Relaxed structures: C16H24Cl4CuN2

In C16H24Cl4CuN2, every Cl atom was replaced by F, Br or I. Each began in the structure of C16H24Cl4CuN2, and the atoms and the lattice relaxed within its symmetry.

C16H24Cl4CuN2 (C2), spin-polarized, relaxed in HSE06+D3 (VASP):
{"group": "C2", "cell": {"a": 10.372, "b": 7.173, "c": 13.683, "beta": 95.24}, "sites": [["C", "4c", 0.1055, 0.2317, 0.3577], ["C", "4c", 0.1294, 0.7823, 0.6089], ["C", "4c", 0.1332, 0.9783, 0.2346], ["C", "4c", 0.1548, 0.365, 0.4244], ["C", "4c", 0.1785, 0.6486, 0.6754], ["C", "4c", 0.1864, 0.7833, 0.2538], ["C", "4c", 0.1882, 0.1221, 0.3073], ["C", "4c", 0.2125, 0.8908, 0.5587], ["Cl", "4c", 0.0347, 0.3799, 0.8834], ["Cl", "4c", 0.122, 0.8093, 0.9333], ["Cu", "2a", 0, 0.5895, 0], ["H", "4c", 0.0017, 0.2127, 0.3442], ["H", "4c", 0.0257, 0.8019, 0.5962], ["H", "4c", 0.0281, 0.9755, 0.2353], ["H", "4c", 0.09, 0.4503, 0.4631], ["H", "4c", 0.1019, 0.1598, 0.1162], ["H", "4c", 0.1124, 0.5665, 0.715], ["H", "4c", 0.129, 0.943, 0.0803], ["H", "4c", 0.1341, 0.6815, 0.206], ["H", "4c", 0.1745, 0.9961, 0.5071], ["H", "4c", 0.1755, 0.7442, 0.3295], ["H", "4c", 0.2112, 0.2753, 0.7579], ["H", "4c", 0.2489, 0.5732, 0.8734], ["N", "4c", 0.1558, 0.0408, 0.1335]]}

C16H24Cl4CuN2 (C2), spin-polarized, relaxed in rVV10 (our DFT code):
{"group": "C2", "cell": {"a": 10.138, "b": 7.137, "c": 13.769, "beta": 94.84}, "sites": [["C", "4c", 0.1014, 0.234, 0.3592], ["C", "4c", 0.1255, 0.7846, 0.6066], ["C", "4c", 0.1318, 0.9739, 0.2381], ["C", "4c", 0.1515, 0.3711, 0.4249], ["C", "4c", 0.1753, 0.6472, 0.6722], ["C", "4c", 0.1864, 0.7763, 0.2575], ["C", "4c", 0.1874, 0.1207, 0.3102], ["C", "4c", 0.2118, 0.897, 0.5578], ["Cl", "4c", 0.0304, 0.3882, 0.8808], ["Cl", "4c", 0.1251, 0.8243, 0.9304], ["Cu", "2a", 0, 0.6008, 0], ["H", "4c", 0.0054, 0.2149, 0.6545], ["H", "4c", 0.0188, 0.8044, 0.5936], ["H", "4c", 0.0234, 0.9717, 0.2374], ["H", "4c", 0.0842, 0.4595, 0.4622], ["H", "4c", 0.1068, 0.5624, 0.7108], ["H", "4c", 0.1096, 0.1615, 0.1193], ["H", "4c", 0.1259, 0.9394, 0.083], ["H", "4c", 0.1352, 0.6739, 0.2081], ["H", "4c", 0.1718, 0.735, 0.3326], ["H", "4c", 0.1733, 0.0052, 0.5073], ["H", "4c", 0.2073, 0.2697, 0.752], ["H", "4c", 0.2412, 0.5564, 0.8701], ["N", "4c", 0.1587, 0.0356, 0.1364]]}

C16H24Cl4CuN2 (C2), spin-polarized, relaxed in r2SCAN+D3(BJ) (our DFT code):
{"group": "C2", "cell": {"a": 10.133, "b": 7.135, "c": 13.718, "beta": 95.22}, "sites": [["C", "4c", 0.1023, 0.2348, 0.3583], ["C", "4c", 0.1259, 0.7839, 0.6074], ["C", "4c", 0.1308, 0.9764, 0.2374], ["C", "4c", 0.1528, 0.3704, 0.4242], ["C", "4c", 0.1761, 0.6479, 0.6731], ["C", "4c", 0.1845, 0.7799, 0.2576], ["C", "4c", 0.1872, 0.1223, 0.3093], ["C", "4c", 0.2111, 0.8954, 0.5584], ["Cl", "4c", 0.0312, 0.3855, 0.8829], ["Cl", "4c", 0.1229, 0.8169, 0.9317], ["Cu", "2a", 0, 0.5965, 0], ["H", "4c", 0.004, 0.216, 0.6554], ["H", "4c", 0.0197, 0.8032, 0.5944], ["H", "4c", 0.0231, 0.9758, 0.2363], ["H", "4c", 0.0865, 0.4583, 0.4616], ["H", "4c", 0.1085, 0.5637, 0.7118], ["H", "4c", 0.1124, 0.161, 0.1185], ["H", "4c", 0.1233, 0.9393, 0.0837], ["H", "4c", 0.132, 0.6779, 0.2091], ["H", "4c", 0.1717, 0.7406, 0.3329], ["H", "4c", 0.1723, 0.0025, 0.5077], ["H", "4c", 0.2103, 0.2725, 0.7528], ["H", "4c", 0.2419, 0.55, 0.8701], ["N", "4c", 0.1585, 0.0346, 0.1362]]}

C16H24F4CuN2 (C2), spin-polarized, relaxed in rVV10 (our DFT code):
{"group": "C2", "cell": {"a": 9.641, "b": 6.312, "c": 13.477, "beta": 94.38}, "sites": [["C", "4c", 0.1058, 0.2385, 0.3402], ["C", "4c", 0.106, 0.7808, 0.6278], ["C", "4c", 0.1308, 0.9782, 0.1992], ["C", "4c", 0.1626, 0.6495, 0.704], ["C", "4c", 0.1627, 0.3703, 0.4163], ["C", "4c", 0.1924, 0.126, 0.2798], ["C", "4c", 0.193, 0.8913, 0.5673], ["C", "4c", 0.1931, 0.7551, 0.207], ["Cu", "2a", 0, 0.5774, 0], ["F", "4c", 0.0636, 0.3644, 0.9161], ["F", "4c", 0.1096, 0.7908, 0.9417], ["H", "4c", 0.0066, 0.7972, 0.3844], ["H", "4c", 0.0069, 0.2219, 0.6722], ["H", "4c", 0.0179, 0.9681, 0.2038], ["H", "4c", 0.0726, 0.1932, 0.0852], ["H", "4c", 0.0942, 0.5655, 0.7516], ["H", "4c", 0.095, 0.4574, 0.4629], ["H", "4c", 0.1337, 0.9632, 0.0405], ["H", "4c", 0.1359, 0.6464, 0.1549], ["H", "4c", 0.1493, 0.995, 0.5083], ["H", "4c", 0.1849, 0.6926, 0.2823], ["H", "4c", 0.1976, 0.2549, 0.81], ["H", "4c", 0.2462, 0.1433, 0.0924], ["N", "4c", 0.1483, 0.0749, 0.0979]]}

C16H24F4CuN2 (C2), spin-polarized, relaxed in r2SCAN+D3(BJ) (our DFT code):
{"group": "C2", "cell": {"a": 9.57, "b": 6.283, "c": 13.416, "beta": 94.92}, "sites": [["C", "4c", 0.1051, 0.7819, 0.6302], ["C", "4c", 0.1059, 0.2388, 0.3391], ["C", "4c", 0.1285, 0.9802, 0.1976], ["C", "4c", 0.1632, 0.652, 0.7066], ["C", "4c", 0.1644, 0.3692, 0.4154], ["C", "4c", 0.1905, 0.7574, 0.2067], ["C", "4c", 0.1909, 0.8904, 0.5688], ["C", "4c", 0.1915, 0.1282, 0.278], ["Cu", "2a", 0, 0.5737, 0], ["F", "4c", 0.065, 0.3629, 0.9185], ["F", "4c", 0.1081, 0.7843, 0.9432], ["H", "4c", 0.007, 0.2217, 0.6729], ["H", "4c", 0.0077, 0.7987, 0.3815], ["H", "4c", 0.0155, 0.9719, 0.2016], ["H", "4c", 0.0727, 0.1923, 0.0826], ["H", "4c", 0.0958, 0.5694, 0.7549], ["H", "4c", 0.0977, 0.455, 0.4627], ["H", "4c", 0.1307, 0.6472, 0.1566], ["H", "4c", 0.1314, 0.9601, 0.0401], ["H", "4c", 0.1461, 0.9931, 0.5097], ["H", "4c", 0.1857, 0.6984, 0.2827], ["H", "4c", 0.2011, 0.2562, 0.812], ["H", "4c", 0.2455, 0.1379, 0.0913], ["N", "4c", 0.147, 0.0731, 0.0964]]}

C16H24Br4CuN2 (C2), spin-polarized, relaxed in rVV10 (our DFT code):
{"group": "C2", "cell": {"a": 10.158, "b": 7.315, "c": 14.075, "beta": 94.79}, "sites": [["Br", "4c", 0.0087, 0.4007, 0.8709], ["Br", "4c", 0.1352, 0.849, 0.9265], ["C", "4c", 0.1043, 0.2316, 0.3639], ["C", "4c", 0.1245, 0.7921, 0.6034], ["C", "4c", 0.1392, 0.9708, 0.2511], ["C", "4c", 0.1513, 0.3712, 0.4256], ["C", "4c", 0.1712, 0.6523, 0.665], ["C", "4c", 0.1925, 0.121, 0.318], ["C", "4c", 0.1932, 0.7802, 0.2767], ["C", "4c", 0.2129, 0.9021, 0.5579], ["Cu", "2a", 0, 0.6205, 0], ["H", "4c", 0.0017, 0.2083, 0.6491], ["H", "4c", 0.0185, 0.8155, 0.5908], ["H", "4c", 0.0308, 0.9699, 0.2485], ["H", "4c", 0.0821, 0.4575, 0.4602], ["H", "4c", 0.101, 0.5696, 0.7011], ["H", "4c", 0.1178, 0.931, 0.1008], ["H", "4c", 0.1409, 0.1487, 0.1318], ["H", "4c", 0.1451, 0.6752, 0.23], ["H", "4c", 0.1756, 0.7475, 0.3507], ["H", "4c", 0.1766, 0.0121, 0.5105], ["H", "4c", 0.1999, 0.2737, 0.7296], ["H", "4c", 0.2302, 0.5012, 0.8592], ["N", "4c", 0.1696, 0.0156, 0.15]]}

C16H24Br4CuN2 (C2), spin-polarized, relaxed in r2SCAN+D3(BJ) (our DFT code):
{"group": "C2", "cell": {"a": 10.229, "b": 7.346, "c": 13.94, "beta": 95.22}, "sites": [["Br", "4c", 0.0152, 0.3939, 0.8731], ["Br", "4c", 0.1318, 0.8347, 0.9281], ["C", "4c", 0.1051, 0.2326, 0.3639], ["C", "4c", 0.1264, 0.789, 0.6044], ["C", "4c", 0.1358, 0.9748, 0.2498], ["C", "4c", 0.1535, 0.3699, 0.4259], ["C", "4c", 0.1745, 0.6515, 0.6663], ["C", "4c", 0.1878, 0.7854, 0.2754], ["C", "4c", 0.1905, 0.1224, 0.3172], ["C", "4c", 0.2121, 0.8987, 0.5582], ["Cu", "2a", 0, 0.6104, 0], ["H", "4c", 0.0001, 0.2109, 0.3511], ["H", "4c", 0.0215, 0.8109, 0.5922], ["H", "4c", 0.0289, 0.976, 0.2472], ["H", "4c", 0.0866, 0.456, 0.4612], ["H", "4c", 0.1066, 0.569, 0.7031], ["H", "4c", 0.1166, 0.9323, 0.0998], ["H", "4c", 0.1357, 0.1483, 0.13], ["H", "4c", 0.1377, 0.6825, 0.229], ["H", "4c", 0.1727, 0.7539, 0.3499], ["H", "4c", 0.1748, 0.0069, 0.5105], ["H", "4c", 0.2073, 0.2771, 0.7324], ["H", "4c", 0.2354, 0.5067, 0.8594], ["N", "4c", 0.1658, 0.0182, 0.149]]}

C16H24I4CuN2 (C2), spin-polarized, relaxed in rVV10 (our DFT code):
{"group": "C2", "cell": {"a": 10.619, "b": 7.566, "c": 14.264, "beta": 94.68}, "sites": [["C", "4c", 0.1064, 0.2284, 0.3722], ["C", "4c", 0.1348, 0.7959, 0.6008], ["C", "4c", 0.1411, 0.9685, 0.2662], ["C", "4c", 0.1505, 0.3693, 0.4292], ["C", "4c", 0.1787, 0.6546, 0.6576], ["C", "4c", 0.1912, 0.1201, 0.3281], ["C", "4c", 0.1928, 0.7871, 0.2971], ["C", "4c", 0.2199, 0.904, 0.5575], ["Cu", "2a", 0, 0.6361, 0], ["H", "4c", 0.0051, 0.2026, 0.3613], ["H", "4c", 0.0336, 0.8218, 0.5904], ["H", "4c", 0.0373, 0.9678, 0.2634], ["H", "4c", 0.084, 0.4537, 0.4625], ["H", "4c", 0.1112, 0.5734, 0.6922], ["H", "4c", 0.1182, 0.9164, 0.1193], ["H", "4c", 0.1454, 0.1286, 0.1436], ["H", "4c", 0.15, 0.6814, 0.2521], ["H", "4c", 0.1721, 0.7614, 0.3699], ["H", "4c", 0.1858, 0.0151, 0.5139], ["H", "4c", 0.2041, 0.2816, 0.7059], ["H", "4c", 0.2341, 0.4815, 0.8445], ["I", "4c", 0.0013, 0.4076, 0.8606], ["I", "4c", 0.146, 0.8679, 0.9241], ["N", "4c", 0.1702, 0.0006, 0.1651]]}

C16H24I4CuN2 (C2), spin-polarized, relaxed in r2SCAN+D3(BJ) (our DFT code):
{"group": "C2", "cell": {"a": 10.686, "b": 7.613, "c": 14.222, "beta": 95.27}, "sites": [["C", "4c", 0.1095, 0.2258, 0.3712], ["C", "4c", 0.1347, 0.7934, 0.6019], ["C", "4c", 0.1428, 0.9717, 0.2636], ["C", "4c", 0.1537, 0.3642, 0.4286], ["C", "4c", 0.1786, 0.6545, 0.6592], ["C", "4c", 0.1928, 0.1203, 0.3265], ["C", "4c", 0.1939, 0.7922, 0.2937], ["C", "4c", 0.2183, 0.8989, 0.5581], ["Cu", "2a", 0, 0.6288, 0], ["H", "4c", 0.0094, 0.2, 0.36], ["H", "4c", 0.0347, 0.8195, 0.5917], ["H", "4c", 0.0403, 0.9715, 0.26], ["H", "4c", 0.0884, 0.4467, 0.4623], ["H", "4c", 0.1123, 0.5752, 0.6941], ["H", "4c", 0.1241, 0.9201, 0.1175], ["H", "4c", 0.1449, 0.13, 0.1422], ["H", "4c", 0.1512, 0.689, 0.2482], ["H", "4c", 0.1739, 0.7654, 0.3661], ["H", "4c", 0.1843, 0.0082, 0.5142], ["H", "4c", 0.2045, 0.2874, 0.7089], ["H", "4c", 0.2332, 0.4913, 0.8442], ["I", "4c", 0.0021, 0.4049, 0.8625], ["I", "4c", 0.1414, 0.8571, 0.9257], ["N", "4c", 0.1721, 0.0053, 0.1638]]}

C16H24Br4CuN2 (C2), held on the lattice of C16H24Cl4CuN2, spin-polarized, relaxed in HSE06+D3 (VASP):
{"group": "C2", "cell": {"a": 10.374, "b": 7.169, "c": 13.672, "beta": 95.02}, "sites": [["Br", "4c", 0.0185, 0.3881, 0.8722], ["Br", "4c", 0.1288, 0.8401, 0.925], ["C", "4c", 0.1075, 0.2343, 0.3657], ["C", "4c", 0.1287, 0.795, 0.6036], ["C", "4c", 0.1388, 0.9712, 0.2494], ["C", "4c", 0.1546, 0.3751, 0.4284], ["C", "4c", 0.1755, 0.6534, 0.6659], ["C", "4c", 0.1883, 0.7774, 0.2765], ["C", "4c", 0.1919, 0.1224, 0.318], ["C", "4c", 0.2133, 0.9063, 0.5564], ["Cu", "2a", 0, 0.6104, 0], ["H", "4c", 0.0041, 0.2108, 0.3534], ["H", "4c", 0.0254, 0.8187, 0.5918], ["H", "4c", 0.0334, 0.973, 0.2465], ["H", "4c", 0.0886, 0.4624, 0.465], ["H", "4c", 0.1081, 0.5691, 0.7032], ["H", "4c", 0.1228, 0.9295, 0.0964], ["H", "4c", 0.1389, 0.6714, 0.2298], ["H", "4c", 0.139, 0.1494, 0.1287], ["H", "4c", 0.1716, 0.7474, 0.3524], ["H", "4c", 0.1769, 0.0179, 0.5085], ["H", "4c", 0.208, 0.2659, 0.7302], ["H", "4c", 0.233, 0.5066, 0.8603], ["N", "4c", 0.1695, 0.0165, 0.1477]]}

C16H24Br4CuN2 (C2), held on the lattice of C16H24Cl4CuN2, spin-polarized, relaxed in rVV10 (our DFT code):
{"group": "C2", "cell": {"a": 10.138, "b": 7.137, "c": 13.769, "beta": 94.83}, "sites": [["Br", "4c", 0.0077, 0.3936, 0.8695], ["Br", "4c", 0.1353, 0.8521, 0.9231], ["C", "4c", 0.1052, 0.2367, 0.3658], ["C", "4c", 0.1231, 0.8006, 0.6027], ["C", "4c", 0.1402, 0.967, 0.2523], ["C", "4c", 0.1525, 0.3805, 0.4282], ["C", "4c", 0.1701, 0.6561, 0.6648], ["C", "4c", 0.1933, 0.773, 0.282], ["C", "4c", 0.1934, 0.1232, 0.319], ["C", "4c", 0.2114, 0.913, 0.5561], ["Cu", "2a", 0, 0.62, 0], ["H", "4c", 0.0011, 0.2116, 0.6466], ["H", "4c", 0.017, 0.8256, 0.5906], ["H", "4c", 0.0316, 0.9673, 0.2487], ["H", "4c", 0.0838, 0.4689, 0.464], ["H", "4c", 0.1001, 0.571, 0.7017], ["H", "4c", 0.1198, 0.9208, 0.0995], ["H", "4c", 0.1457, 0.6629, 0.2354], ["H", "4c", 0.1477, 0.1435, 0.1291], ["H", "4c", 0.1745, 0.7443, 0.3577], ["H", "4c", 0.1748, 0.0267, 0.5085], ["H", "4c", 0.1993, 0.2651, 0.7233], ["H", "4c", 0.2268, 0.4867, 0.8592], ["N", "4c", 0.173, 0.0068, 0.1493]]}

C16H24Br4CuN2 (C2), held on the lattice of C16H24Cl4CuN2, spin-polarized, relaxed in r2SCAN+D3(BJ) (our DFT code):
{"group": "C2", "cell": {"a": 10.155, "b": 7.148, "c": 13.68, "beta": 95.29}, "sites": [["Br", "4c", 0.0146, 0.3874, 0.8716], ["Br", "4c", 0.1332, 0.8383, 0.9257], ["C", "4c", 0.105, 0.238, 0.3655], ["C", "4c", 0.1247, 0.7985, 0.6036], ["C", "4c", 0.1367, 0.9697, 0.2518], ["C", "4c", 0.1535, 0.3806, 0.4275], ["C", "4c", 0.1729, 0.6551, 0.6654], ["C", "4c", 0.1888, 0.7767, 0.2811], ["C", "4c", 0.1912, 0.1241, 0.3187], ["C", "4c", 0.2111, 0.9116, 0.5571], ["Cu", "2a", 0, 0.61, 0], ["H", "4c", 0.0007, 0.2142, 0.6469], ["H", "4c", 0.0192, 0.8223, 0.5916], ["H", "4c", 0.029, 0.9715, 0.2483], ["H", "4c", 0.0863, 0.4697, 0.4631], ["H", "4c", 0.1045, 0.5695, 0.7023], ["H", "4c", 0.1183, 0.9202, 0.0997], ["H", "4c", 0.1387, 0.6682, 0.2355], ["H", "4c", 0.1398, 0.1423, 0.1281], ["H", "4c", 0.1736, 0.7493, 0.3574], ["H", "4c", 0.1737, 0.0244, 0.5097], ["H", "4c", 0.2054, 0.2672, 0.7264], ["H", "4c", 0.232, 0.4941, 0.8585], ["N", "4c", 0.1684, 0.0089, 0.1492]]}
